Computed properties of RuBiO4 (Cmcm)

The starting structure is a calculated one from the Open Quantum Materials Database.

Method
We optimised the atoms and lattice with plane-wave r2SCAN in VASP, keeping the symmetry. We then ran the hybrid HSE06 (VASP) on the result. For comparison we relaxed it with PBEsol (VASP).

Computing times, on virtual CPUs of a shared Intel Xeon server
Method | k-points | One run
r2SCAN (VASP) | 9×6×9 | not given
r2SCAN (GPAW) | 9×6×9 | 22 min on 8 CPUs
PBEsol (VASP) | 9×6×9 | not given
MGGAC (VASP) | 9×6×9 | not given
rSCAN (VASP) | 9×6×9 | not given
HSE06 (VASP) | 5×4×5 | not given
PBEsol+DMFT (w2dynamics) | 10×6×10 | not given
One run is the wall time to compute the 12-atom cell from scratch, at fixed geometry with those k-points, plus any analysis of its bands, orbitals and charges, which differs between methods. DMFT's k-points and times are for primitive cells, which can have fewer atoms, and one run covers its bands and all the iterations of its loop.

A machine-learned potential finds that this structure, once disturbed, distorts and gains at least 5 meV per atom. r2SCAN tends to overstate a metal's moments. The density of states is a broadened average over interpolated bands, and can be 20% or more from the value at the Fermi level itself. The spins were started parallel, and another order may lie lower.

Structure
The crystal is orthorhombic (Cmcm). Its primitive cell in fractional coordinates:
a, b, c = 3.836, 5.517, 7.622 Å; α, β, γ = 90°, 75.42°, 90°
O 0 0.5 0
O 0 0 0
O 0.5931 0.75 0.8138
O 0.4069 0.25 0.1862
O 0.1874 0.5153 0.6252
O 0.8126 0.4847 0.3748
O 0.8126 0.0153 0.3748
O 0.1874 0.9847 0.6252
Ru 0.0841 0.75 0.8317
Ru 0.9159 0.25 0.1683
Bi 0.3139 0.75 0.3722
Bi 0.6861 0.25 0.6278

Properties
Method | Formation energy (eV/atom) | Spin moment per atom (μB) | Volume per atom (Å³) | Density of states within 0.4 eV of E_F (states/eV per atom)
r2SCAN | −1.186 | 0.18 | 13.01 | 0.39
HSE06 | n/a | 0.31 | n/a | n/a
PBEsol | n/a | 0.10 | n/a | 0.51

It has no band gap in r2SCAN, and the states at the Fermi level are mainly Ru d and O p. Dynamical mean-field theory (PBEsol+DMFT in w2dynamics; U = 4.8 eV and J = 0.62 eV on Ru d; a static U of 8 eV on O p) describes the paramagnet at 600 K. Such results depend on U and J, and some true Mott insulators stay metals. The paramagnet is a metal whose quasiparticles are damped, so its mass enhancement is rough. It has a mass enhancement of 1.7 and unscreened d moments of up to 0.7 μB.

Stability
At 0 K, the machine-learned potential SevenNet-0 finds a vibration that is very soft or unstable.